Crystal record: LaNi2Si2N (P4/mmm)

This crystal was built from LaMn2Ge2N (P4/mmm) by replacing Ge by Si, then replacing Mn by Ni.

How was it computed?
We optimised the atoms and lattice with plane-wave PBEsol in VASP, keeping the symmetry. We then ran r2SCAN (VASP) on the result. For comparison we relaxed it with the machine-learned potential MACE-MPA-0.

Computing times, on virtual CPUs of a shared Intel Xeon server
Method | k-points | One run
PBEsol (VASP) | 7×7×7 | not given
r2SCAN (VASP) | 7×7×7 | not given
HSE06 (VASP) | 4×4×4 | not given
MACE-MPA-0 | n/a | under 1 s on 1 CPU
PBEsol+DMFT (w2dynamics) | 10×10×8 | 5.9 min on 8 CPUs
One run is the wall time to compute the 12-atom cell from scratch, at fixed geometry with those k-points, plus any analysis of its bands, orbitals and charges, which differs between methods. DMFT's k-points and times are for primitive cells, which can have fewer atoms, and one run covers its bands and all the iterations of its loop.

The properties listed below are for a state with no moment on Ni. The density of states is a broadened average over interpolated bands, and can be 20% or more from the value at the Fermi level itself.

What does the calculation predict?
Property | Method and value
Formation energy (eV/atom) | PBEsol gives −0.515, MACE-MPA-0 gives −0.475
Volume per atom (Å³) | PBEsol gives 13.78, MACE-MPA-0 gives 14.15
Bulk modulus (GPa) | MACE-MPA-0 gives 147
Density of states within 0.4 eV of E_F (states/eV per atom) | PBEsol gives 0.47, r2SCAN gives 0.38

It has no band gap in PBEsol. Dynamical mean-field theory (PBEsol+DMFT in w2dynamics; U = 8.9 eV and J = 0.93 eV on Ni d; a static U of 6 eV on N p; no 4f states) describes the paramagnet at 600 K. Such results depend on U and J, and some true Mott insulators stay metals. The paramagnet is a Fermi liquid. It has a mass enhancement of 1.2 and no large unscreened d moment.

What is known of its stability?
At 0 K, MACE-MPA-0 finds no imaginary vibration at the zone centre.

Where are the atoms?
data_LaNi2Si2N
_symmetry_space_group_name_H-M 'P4/mmm'
_symmetry_Int_Tables_number 123
_cell_length_a 4.045
_cell_length_b 4.045
_cell_length_c 5.051
_cell_angle_alpha 90
_cell_angle_beta 90
_cell_angle_gamma 90
loop_
_atom_site_label
_atom_site_fract_x
_atom_site_fract_y
_atom_site_fract_z
N1 0 0 0.5
Ni1 0 0.5 0.5
Si1 0.5 0.5 0.2359
La1 0 0 0